Relaxed structures: Li2GeWO6

Biaxial strain was applied to Li2GeWO6 in the (10-10) plane. Positive strain is tensile. Indices refer to the conventional cell of the ordered crystal (R-3). The atoms and the rest of the lattice relaxed, so that the only stress is the imposed one.

Li2GeWO6 (R-3), relaxed in LDA (SIESTA):
{"group": "R-3", "cell": {"a": 4.998, "c": 13.017}, "sites": [["Ge", "3a", 0, 0, 0], ["Li", "6c", 0, 0, 0.2755], ["O", "18f", 0.0018, 0.6196, 0.2518], ["W", "3b", 0, 0, 0.5]]}

Li2GeWO6 (R-3), +1.2% biaxial strain in the (10-10) plane, relaxed in PBE (Quantum ESPRESSO):
{"group": "P-1", "cell": {"a": 5.057, "b": 5.057, "c": 5.319, "alpha": 62.04, "beta": 62.04, "gamma": 60.95}, "sites": [["Ge", "1a", 0, 0, 0], ["Li", "2i", 0.2768, 0.273, 0.175], ["O", "2i", 0.1382, 0.7464, 0.7532], ["O", "2i", 0.2533, 0.638, 0.2445], ["O", "2i", 0.3601, 0.1362, 0.7567], ["W", "1h", 0.5, 0.5, 0.5]]}

Li2GeWO6 (R-3), +1.2% biaxial strain in the (10-10) plane, relaxed in LDA (SIESTA):
{"group": "P-1", "cell": {"a": 4.984, "b": 4.984, "c": 5.234, "alpha": 62.03, "beta": 62.03, "gamma": 60.98}, "sites": [["Ge", "1a", 0, 0, 0], ["Li", "2i", 0.2742, 0.2785, 0.1706], ["O", "2i", 0.132, 0.3652, 0.7567], ["O", "2i", 0.2545, 0.8656, 0.2469], ["O", "2i", 0.3665, 0.7463, 0.7555], ["W", "1h", 0.5, 0.5, 0.5]]}

Li2GeWO6 (R-3), +2.4% biaxial strain in the (10-10) plane, relaxed in PBE (Quantum ESPRESSO):
{"group": "P-1", "cell": {"a": 5.048, "b": 5.048, "c": 5.348, "alpha": 62.64, "beta": 62.64, "gamma": 61.87}, "sites": [["Ge", "1a", 0, 0, 0], ["Li", "2i", 0.2728, 0.2792, 0.1716], ["O", "2i", 0.1377, 0.3574, 0.7583], ["O", "2i", 0.2548, 0.8581, 0.2484], ["O", "2i", 0.3611, 0.7464, 0.7552], ["W", "1h", 0.5, 0.5, 0.5]]}

Li2GeWO6 (R-3), +2.4% biaxial strain in the (10-10) plane, relaxed in LDA (SIESTA):
{"group": "P-1", "cell": {"a": 4.973, "b": 4.974, "c": 5.261, "alpha": 62.66, "beta": 62.66, "gamma": 61.93}, "sites": [["Ge", "1a", 0, 0, 0], ["Li", "2i", 0.2811, 0.2736, 0.1677], ["O", "2i", 0.1384, 0.7442, 0.7513], ["O", "2i", 0.2536, 0.6346, 0.2448], ["O", "2i", 0.3627, 0.1334, 0.7582], ["W", "1h", 0.5, 0.5, 0.5]]}

Li2GeWO6 (R-3), +3.6% biaxial strain in the (10-10) plane, relaxed in PBE (Quantum ESPRESSO):
{"group": "P-1", "cell": {"a": 5.041, "b": 5.042, "c": 5.381, "alpha": 63.2, "beta": 63.2, "gamma": 62.77}, "sites": [["Ge", "1a", 0, 0, 0], ["Li", "2i", 0.2816, 0.273, 0.1681], ["O", "2i", 0.1459, 0.7444, 0.7495], ["O", "2i", 0.254, 0.6391, 0.2454], ["O", "2i", 0.3545, 0.1392, 0.7604], ["W", "1h", 0.5, 0.5, 0.5]]}

Li2GeWO6 (R-3), +3.6% biaxial strain in the (10-10) plane, relaxed in LDA (SIESTA):
{"group": "P-1", "cell": {"a": 4.965, "b": 4.966, "c": 5.291, "alpha": 63.24, "beta": 63.24, "gamma": 62.85}, "sites": [["Ge", "1a", 0, 0, 0], ["Li", "2i", 0.2832, 0.2733, 0.1654], ["O", "2i", 0.1424, 0.7427, 0.7498], ["O", "2i", 0.2534, 0.6356, 0.2454], ["O", "2i", 0.3603, 0.1347, 0.7596], ["W", "1h", 0.5, 0.5, 0.5]]}

Li2GeWO6 (R-3), +3.6% biaxial strain in the (10-10) plane, other dimensions held, relaxed in PBE (Quantum ESPRESSO):
{"group": "P-1", "cell": {"a": 5.115, "b": 5.115, "c": 5.426, "alpha": 62.43, "beta": 62.43, "gamma": 61.77}, "sites": [["Ge", "1a", 0, 0, 0], ["Li", "2i", 0.2741, 0.278, 0.1728], ["O", "2i", 0.1434, 0.352, 0.7583], ["O", "2i", 0.2558, 0.8514, 0.2486], ["O", "2i", 0.3564, 0.7454, 0.7539], ["W", "1h", 0.5, 0.5, 0.5]]}

Li2GeWO6 (R-3), +3.6% biaxial strain in the (10-10) plane, other dimensions held, relaxed in LDA (SIESTA):
{"group": "P-1", "cell": {"a": 5.043, "b": 5.043, "c": 5.342, "alpha": 62.38, "beta": 62.38, "gamma": 61.77}, "sites": [["Ge", "1a", 0, 0, 0], ["Li", "2i", 0.2734, 0.2783, 0.1734], ["O", "2i", 0.1393, 0.3574, 0.7575], ["O", "2i", 0.2571, 0.8547, 0.2483], ["O", "2i", 0.36, 0.7458, 0.7534], ["W", "1h", 0.5, 0.5, 0.5]]}
